Orthorhombic MgHg2ZnTe2S2 from first principles

MgHg2ZnTe2S2 was derived from CdHg2ZnS4 (I-42m) by replacing Cd by Mg, then replacing 50% of the S by Te in an ordered pattern.

HSE06: hybrid DFT (our DFT code), gave the structure
r2SCAN: meta-GGA DFT (our DFT code), relaxed for itself
PET-OMat-S: machine-learned potential, relaxed for itself

Computing times, on virtual CPUs of a shared Intel Xeon server
Method | k-points | One run
HSE06 (our DFT code) | 3×3×3 | 2.9 min on 1 CPU
r2SCAN (our DFT code) | 6×6×6 | 3.7 min on 1 CPU
GLLB-SC (GPAW) | 6×6×6 | not given
DD-r2SCANH (our DFT code) | 4×4×4 | 3 min on 2 CPUs
PET-OMat-S | n/a | under 1 s on 1 CPU
One run is the wall time to compute the 8-atom cell from scratch, at fixed geometry with those k-points, plus any analysis of its bands, orbitals and charges, which differs between methods. One run of DD-r2SCANH (our DFT code) leaves out the run for its permittivity. Semilocal runs correct the energies, forces and stresses of HSE06 (our DFT code) for a coarse k-mesh, and a single run's time leaves them out.

Spin-orbit coupling is left out of the properties listed below, though the crystal holds Hg and Te. The formation energy's elemental references include the S8 molecule. The HSE06 k-mesh is coarse, which can put its gap about 0.05 eV off.

Band gap (eV): HSE06 gives 0.94, r2SCAN gives 0.51
Formation energy (eV/atom): HSE06 gives −0.603, r2SCAN gives −0.586, PET-OMat-S gives −0.471
Volume per atom (Å³): HSE06 gives 28.08, r2SCAN gives 28.01, PET-OMat-S gives 28.95
Bulk modulus (GPa): PET-OMat-S gives 43

In HSE06 the gap is direct. VdW-DF3-opt1 in the program Quantum ESPRESSO disagrees on the band gap, giving 0.06 eV. BEEF-vdW typically makes a semiconductor's gap 0.9 eV too narrow. BEEF-vdW in the program VASP disagrees on the band gap, giving 0.08 eV.

At 0 K, HSE06 finds no imaginary vibration at the zone centre. Its HSE06 energy of mixing from MgHg2ZnS4 and MgHg2ZnTe4 in the I-42m structure is +45 meV/atom.

The crystal is orthorhombic (Fmm2). Its primitive cell in fractional coordinates:
a, b, c = 7.398, 7.398, 7.421 Å; α, β, γ = 131.31°, 131.31°, 71.07°
S 0.1445 0.6256 0
S 0.6256 0.1445 0
Te 0.3725 0.3725 0.5103
Te 0.8622 0.8622 0.4897
Zn 0.4873 0.4873 0
Mg 0.9793 0.9793 0
Hg 0.2643 0.7643 0.5
Hg 0.7643 0.2643 0.5